Relaxed structures: Cu2HgSnTe4

Biaxial strain was applied to Cu2HgSnTe4 in the (100) plane. Positive strain is tensile. The atoms and the rest of the lattice relaxed, so that the only stress is the imposed one.

Cu2HgSnTe4 (I-42m), relaxed in r2SCAN (VASP):
{"group": "I-42m", "cell": {"a": 6.26, "c": 12.365}, "sites": [["Cu", "4d", 0, 0.5, 0.25], ["Hg", "2a", 0, 0, 0], ["Sn", "2b", 0, 0, 0.5], ["Te", "8i", 0.2472, 0.2472, 0.6425]]}

Cu2HgSnTe4 (I-42m), relaxed in optPBE-vdW (VASP):
{"group": "I-42m", "cell": {"a": 6.369, "c": 12.544}, "sites": [["Cu", "4d", 0, 0.5, 0.25], ["Hg", "2a", 0, 0, 0], ["Sn", "2b", 0, 0, 0.5], ["Te", "8i", 0.247, 0.247, 0.6431]]}

Cu2HgSnTe4 (I-42m), -1.5% biaxial strain in the (100) plane, relaxed in r2SCAN (VASP):
{"group": "I222", "cell": {"a": 6.166, "b": 6.374, "c": 12.183}, "sites": [["Cu", "4j", 0, 0.5, 0.2503], ["Hg", "2a", 0, 0, 0], ["Sn", "2c", 0, 0, 0.5], ["Te", "8k", 0.2477, 0.2467, 0.3571]]}

Cu2HgSnTe4 (I-42m), -1.5% biaxial strain in the (100) plane, relaxed in PBEsol (VASP):
{"group": "I222", "cell": {"a": 6.113, "b": 6.324, "c": 12.084}, "sites": [["Cu", "4j", 0, 0.5, 0.2504], ["Hg", "2a", 0, 0, 0], ["Sn", "2c", 0, 0, 0.5], ["Te", "8k", 0.2494, 0.2483, 0.3559]]}

Cu2HgSnTe4 (I-42m), -1.5% biaxial strain in the (100) plane, relaxed in optPBE-vdW (VASP):
{"group": "I222", "cell": {"a": 6.274, "b": 6.49, "c": 12.356}, "sites": [["Cu", "4j", 0, 0.5, 0.2512], ["Hg", "2a", 0, 0, 0], ["Sn", "2c", 0, 0, 0.5], ["Te", "8k", 0.248, 0.2461, 0.3565]]}

Cu2HgSnTe4 (I-42m), +1.5% biaxial strain in the (100) plane, relaxed in r2SCAN (VASP):
{"group": "I222", "cell": {"a": 6.143, "b": 6.353, "c": 12.554}, "sites": [["Cu", "4j", 0, 0.5, 0.2509], ["Hg", "2a", 0, 0, 0], ["Sn", "2c", 0, 0, 0.5], ["Te", "8k", 0.2479, 0.2464, 0.6421]]}

Cu2HgSnTe4 (I-42m), +1.5% biaxial strain in the (100) plane, relaxed in PBEsol (VASP):
{"group": "I222", "cell": {"a": 6.087, "b": 6.299, "c": 12.453}, "sites": [["Cu", "4j", 0, 0.5, 0.2507], ["Hg", "2a", 0, 0, 0], ["Sn", "2c", 0, 0, 0.5], ["Te", "8k", 0.2495, 0.2482, 0.6434]]}

Cu2HgSnTe4 (I-42m), +1.5% biaxial strain in the (100) plane, relaxed in optPBE-vdW (VASP):
{"group": "I222", "cell": {"a": 6.249, "b": 6.465, "c": 12.732}, "sites": [["Cu", "4j", 0, 0.5, 0.2508], ["Hg", "2a", 0, 0, 0], ["Sn", "2c", 0, 0, 0.5], ["Te", "8k", 0.2477, 0.2463, 0.6427]]}

Cu2HgSnTe4 (I-42m), +3% biaxial strain in the (100) plane, relaxed in r2SCAN (VASP):
{"group": "I222", "cell": {"a": 6.026, "b": 6.447, "c": 12.74}, "sites": [["Cu", "4j", 0, 0.5, 0.2511], ["Hg", "2a", 0, 0, 0], ["Sn", "2c", 0, 0, 0.5], ["Te", "8k", 0.2483, 0.246, 0.6417]]}

Cu2HgSnTe4 (I-42m), +3% biaxial strain in the (100) plane, relaxed in PBEsol (VASP):
{"group": "I222", "cell": {"a": 5.964, "b": 6.392, "c": 12.637}, "sites": [["Cu", "4j", 0, 0.5, 0.2513], ["Hg", "2a", 0, 0, 0], ["Sn", "2c", 0, 0, 0.5], ["Te", "8k", 0.2498, 0.2525, 0.143]]}

Cu2HgSnTe4 (I-42m), +3% biaxial strain in the (100) plane, relaxed in optPBE-vdW (VASP):
{"group": "I222", "cell": {"a": 6.126, "b": 6.56, "c": 12.921}, "sites": [["Cu", "4j", 0, 0.5, 0.2515], ["Hg", "2a", 0, 0, 0], ["Sn", "2c", 0, 0, 0.5], ["Te", "8k", 0.2484, 0.2455, 0.6423]]}

Cu2HgSnTe4 (I-42m), +3% biaxial strain in the (100) plane, other dimensions held, relaxed in r2SCAN (VASP):
{"group": "I222", "cell": {"a": 6.259, "b": 6.447, "c": 12.74}, "sites": [["Cu", "4j", 0, 0.5, 0.2506], ["Hg", "2a", 0, 0, 0], ["Sn", "2c", 0, 0, 0.5], ["Te", "8k", 0.247, 0.2458, 0.6417]]}

Cu2HgSnTe4 (I-42m), +3% biaxial strain in the (100) plane, other dimensions held, relaxed in PBEsol (VASP):
{"group": "I222", "cell": {"a": 6.206, "b": 6.392, "c": 12.637}, "sites": [["Cu", "4j", 0, 0.5, 0.2505], ["Hg", "2a", 0, 0, 0], ["Sn", "2c", 0, 0, 0.5], ["Te", "8k", 0.2488, 0.2477, 0.6431]]}

Cu2HgSnTe4 (I-42m), +3% biaxial strain in the (100) plane, other dimensions held, relaxed in optPBE-vdW (VASP):
{"group": "I222", "cell": {"a": 6.369, "b": 6.56, "c": 12.921}, "sites": [["Cu", "4j", 0, 0.5, 0.2505], ["Hg", "2a", 0, 0, 0], ["Sn", "2c", 0, 0, 0.5], ["Te", "8k", 0.2467, 0.2456, 0.6424]]}
